Relaxed structures: HfSiC2

In HfSiC2, every Hf atom was replaced by Ti, Zr or Ta. Each began in the structure of HfSiC2, and the atoms and the lattice relaxed within its symmetry.

HfSiC2 (P63mc), relaxed in MS-PBEl (VASP):
{"group": "P6_3mc", "cell": {"a": 3.359, "c": 10.796}, "sites": [["C", "2a", 0, 0, 0.4851], ["C", "2b", "1/3", "2/3", 0.2632], ["Hf", "2a", 0, 0, 0.1925], ["Si", "2b", "1/3", "2/3", 0.4352]]}

TiSiC2 (P63mc), relaxed in MS-PBEl (VASP):
{"group": "P6_3mc", "cell": {"a": 3.237, "c": 10.438}, "sites": [["C", "2a", 0, 0, 0.4891], ["C", "2b", "1/3", "2/3", 0.2572], ["Si", "2b", "1/3", "2/3", 0.4373], ["Ti", "2a", 0, 0, 0.1924]]}

ZrSiC2 (P63mc), relaxed in MS-PBEl (VASP):
{"group": "P6_3mc", "cell": {"a": 3.377, "c": 10.917}, "sites": [["C", "2a", 0, 0, 0.4833], ["C", "2b", "1/3", "2/3", 0.2649], ["Si", "2b", "1/3", "2/3", 0.4352], ["Zr", "2a", 0, 0, 0.1926]]}

TaSiC2 (P63mc), relaxed in r2SCAN (VASP):
{"group": "P6_3mc", "cell": {"a": 3.218, "c": 10.985}, "sites": [["C", "2a", 0, 0, 0.4864], ["C", "2b", "1/3", "2/3", 0.263], ["Si", "2b", "1/3", "2/3", 0.441], ["Ta", "2a", 0, 0, 0.1856]]}

TaSiC2 (P63mc), relaxed in MS-PBEl (VASP):
{"group": "P6_3mc", "cell": {"a": 3.215, "c": 11.031}, "sites": [["C", "2a", 0, 0, 0.4864], ["C", "2b", "1/3", "2/3", 0.2633], ["Si", "2b", "1/3", "2/3", 0.4412], ["Ta", "2a", 0, 0, 0.185]]}

TiSiC2 (P63mc), held on the lattice of HfSiC2, relaxed in r2SCAN (VASP):
{"group": "P6_3mc", "cell": {"a": 3.36, "c": 10.728}, "sites": [["C", "2a", 0, 0, 0.4899], ["C", "2b", "1/3", "2/3", 0.2562], ["Si", "2b", "1/3", "2/3", 0.4359], ["Ti", "2a", 0, 0, 0.194]]}

TiSiC2 (P63mc), held on the lattice of HfSiC2, relaxed in LDA (Quantum ESPRESSO):
{"group": "P6_3mc", "cell": {"a": 3.321, "c": 10.648}, "sites": [["C", "2a", 0, 0, 0.4896], ["C", "2b", "1/3", "2/3", 0.2558], ["Si", "2b", "1/3", "2/3", 0.4367], ["Ti", "2a", 0, 0, 0.1939]]}

TiSiC2 (P63mc), held on the lattice of HfSiC2, relaxed in MS-PBEl (VASP):
{"group": "P6_3mc", "cell": {"a": 3.359, "c": 10.798}, "sites": [["C", "2a", 0, 0, 0.4896], ["C", "2b", "1/3", "2/3", 0.2568], ["Si", "2b", "1/3", "2/3", 0.4358], ["Ti", "2a", 0, 0, 0.1937]]}
